Relaxed structures: BaSrMnO4

In BaSrMnO4, one Mn atom in 4 was replaced by Al, Fe or In. All runs used one cell of 28 atoms, in which the atoms and the lattice relaxed.

BaSrMnO4 (I4mm), spin-polarized, relaxed in r2SCAN:
{"group": "I4mm", "cell": {"a": 3.855, "c": 12.922}, "sites": [["Ba", "2a", 0, 0, 0.0015], ["Mn", "2a", 0, 0, 0.3524], ["O", "2a", 0, 0, 0.2044], ["O", "2a", 0, 0, 0.5031], ["O", "4b", 0, 0.5, 0.3491], ["Sr", "2a", 0, 0, 0.715]]}

Al substituting for Mn in BaSrMnO4 (I4mm), 1 in 4, spin-polarized, relaxed in r2SCAN:
28
Lattice="-1.9309 1.9309 -6.4478 7.7251 -0.0006 -0.0006 0.0006 -7.7251 -0.0006" pbc="T T T"
O 0.001 -0.001 -6.446
O 0.001 -5.758 -4.508
O 3.863 -5.79 -4.504
Mn 0.001 -3.863 -4.54
O 1.936 -3.862 -4.502
Mn 3.863 -3.863 -4.541
O 5.79 -3.863 -4.504
O 0.001 -1.968 -4.507
O 3.862 -1.936 -4.502
Al 0 0 -4.547
O 1.968 -0.001 -4.507
Mn 3.863 -0.001 -4.54
O 5.758 -0.001 -4.508
Sr 1.934 -5.792 -2.779
Sr 5.793 -5.793 -2.781
Sr 1.933 -1.933 -2.773
Sr 5.792 -1.934 -2.779
O 0.003 -0.003 -2.67
O 0 -3.863 -2.629
O 3.863 -3.863 -2.633
O 3.863 0 -2.629
Ba 3.867 -7.721 -0.013
O 1.932 -5.793 -0.049
O 5.793 -5.793 -0.043
Ba 3.867 -3.867 -0.012
Ba 7.721 -3.867 -0.013
O 5.793 -1.932 -0.049
Ba -0.004 0.004 -0.017

Al substituting for Mn in BaSrMnO4 (I4mm), 1 in 4, spin-polarized, relaxed in PBEsol:
28
Lattice="-1.9147 1.9147 -6.3878 7.6597 0.0007 -0.0001 -0.0007 -7.6597 -0.0001" pbc="T T T"
O 0.002 -5.702 -4.472
O 3.828 -5.742 -4.464
Mn 0 -3.83 -4.498
O 1.917 -3.83 -4.46
Mn 3.829 -3.829 -4.501
O 5.742 -3.828 -4.464
O -0.001 -1.958 -4.469
O 3.83 -1.917 -4.46
Al 0 0 -4.513
O 1.958 0.001 -4.469
Mn 3.83 0 -4.498
O 5.702 -0.002 -4.472
Sr 1.908 -5.752 -2.752
Sr 5.752 -1.908 -2.752
Sr 5.751 -5.751 -2.749
Sr 1.908 -1.908 -2.73
O -0.003 -3.832 -2.601
O 3.832 -3.832 -2.599
O -0.002 0.002 -2.622
O 3.832 0.003 -2.601
O 1.916 -5.743 -0.042
O 5.743 -5.743 -0.044
Ba 0.003 -3.827 -0.005
Ba 3.827 -3.827 -0.006
O 1.916 -1.916 -0.047
O 5.743 -1.916 -0.042
Ba 0.003 -0.003 -0.015
Ba 3.827 -0.003 -0.005

Fe substituting for Mn in BaSrMnO4 (I4mm), 1 in 4, spin-polarized, relaxed in r2SCAN:
28
Lattice="-1.9428 1.9428 -6.4149 7.7686 -0.0009 0.0005 0.0009 -7.7686 0.0005" pbc="T T T"
O -0.004 0.004 -6.379
O -0.004 -5.78 -4.471
O 3.888 -5.819 -4.477
Mn 0 -3.884 -4.52
O 1.95 -3.883 -4.485
Mn 3.885 -3.885 -4.521
O 5.819 -3.888 -4.477
O 0.002 -1.989 -4.48
O 3.883 -1.95 -4.485
Fe -0.001 0.001 -4.521
O 1.989 -0.002 -4.48
Mn 3.884 0 -4.52
O 5.78 0.004 -4.471
Sr 1.951 -5.817 -2.76
Sr 5.818 -5.818 -2.763
Sr 1.951 -1.951 -2.793
Sr 5.817 -1.951 -2.76
O 0.005 -0.005 -2.664
O 0.007 -3.877 -2.608
O 3.878 -3.878 -2.616
O 3.877 -0.007 -2.608
O 1.939 -5.832 -0.066
O 5.832 -5.832 -0.059
O 5.832 -1.939 -0.066
Ba 3.893 -7.762 -0.005
Ba 7.762 -7.762 -0.002
Ba 3.892 -3.892 -0.008
Ba 7.762 -3.893 -0.005

Fe substituting for Mn in BaSrMnO4 (I4mm), 1 in 4, spin-polarized, relaxed in PBEsol:
28
Lattice="-1.9245 1.9245 -6.3584 7.696 -0.0009 0.0003 0.0009 -7.696 0.0003" pbc="T T T"
O -0.004 0.004 -6.347
Mn 0 -3.848 -4.485
Mn 3.849 -3.849 -4.484
Fe -0.001 0.001 -4.483
Mn 3.848 0 -4.485
O 3.852 -5.765 -4.442
O -0.003 -5.726 -4.435
O 5.765 -3.852 -4.442
O 1.932 -3.847 -4.449
O 0.002 -1.97 -4.442
O 3.847 -1.932 -4.449
O 1.97 -0.002 -4.442
O 5.726 0.003 -4.435
Sr 1.931 -1.931 -2.757
Sr 1.931 -5.765 -2.73
Sr 5.766 -5.766 -2.732
Sr 5.765 -1.931 -2.73
O 0.006 -3.842 -2.572
O 3.843 -3.843 -2.58
O 0.005 -0.005 -2.622
O 3.842 -0.006 -2.572
O 1.921 -5.776 -0.078
O 5.777 -5.777 -0.073
O 5.776 -1.921 -0.078
Ba 3.854 -7.691 -0.002
Ba 7.691 -7.691 0
Ba 3.854 -3.854 -0.005
Ba 7.691 -3.854 -0.002

In substituting for Mn in BaSrMnO4 (I4mm), 1 in 4, spin-polarized, relaxed in r2SCAN:
28
Lattice="-1.9795 1.9795 -6.451 7.9006 -0.0042 0.0041 0.0042 -7.9006 0.0041" pbc="T T T"
Ba 5.907 -5.907 -6.43
Ba 1.99 -1.99 -6.44
In -0.004 0.004 -4.598
O 3.958 -5.961 -4.506
O 0.022 -5.776 -4.518
O 2.051 -3.964 -4.48
O 5.961 -3.958 -4.506
Mn -0.062 -3.946 -4.525
Mn 3.915 -3.915 -4.526
O 0.001 -2.111 -4.484
O 3.964 -2.051 -4.48
O 2.111 -0.001 -4.484
O 5.776 -0.022 -4.518
Mn 3.946 0.062 -4.525
Sr 1.983 -5.898 -2.778
Sr 5.918 -5.918 -2.766
Sr 1.984 -1.984 -2.766
Sr 5.898 -1.983 -2.778
O -0.016 -3.964 -2.633
O 3.992 -3.992 -2.627
O 3.964 0.016 -2.633
O -0.058 0.058 -2.484
O 1.995 -1.995 -0.288
Ba 3.969 -7.876 -0.006
O 1.988 -5.904 -0.031
O 5.925 -5.925 -0.029
Ba 7.876 -3.969 -0.006
O 5.904 -1.988 -0.031

In substituting for Mn in BaSrMnO4 (I4mm), 1 in 4, spin-polarized, relaxed in PBEsol:
28
Lattice="-1.962 1.962 -6.3904 7.8363 0.0018 0.0042 -0.0018 -7.8363 0.0042" pbc="T T T"
Ba 5.852 -5.852 -6.373
Ba 1.977 -1.977 -6.379
In -0.005 0.005 -4.559
O 3.915 -5.894 -4.465
O 0.019 -5.722 -4.477
Mn -0.043 -3.913 -4.495
Mn 3.895 -3.895 -4.491
O 5.894 -3.915 -4.465
Mn 3.913 0.043 -4.495
O 5.722 -0.019 -4.477
O 2.008 -3.927 -4.444
O -0.004 -2.101 -4.435
O 3.927 -2.008 -4.444
O 2.101 0.004 -4.435
Sr 5.864 -5.864 -2.736
Sr 1.964 -5.849 -2.741
Sr 1.978 -1.978 -2.736
Sr 5.849 -1.964 -2.741
O -0.02 -3.939 -2.599
O 3.947 -3.947 -2.59
O 3.939 0.02 -2.599
O -0.061 0.061 -2.456
O 1.981 -1.981 -0.296
Ba 3.936 -7.808 -0.005
O 1.969 -5.854 -0.028
O 5.87 -5.87 -0.043
Ba 7.808 -3.936 -0.005
O 5.854 -1.969 -0.028
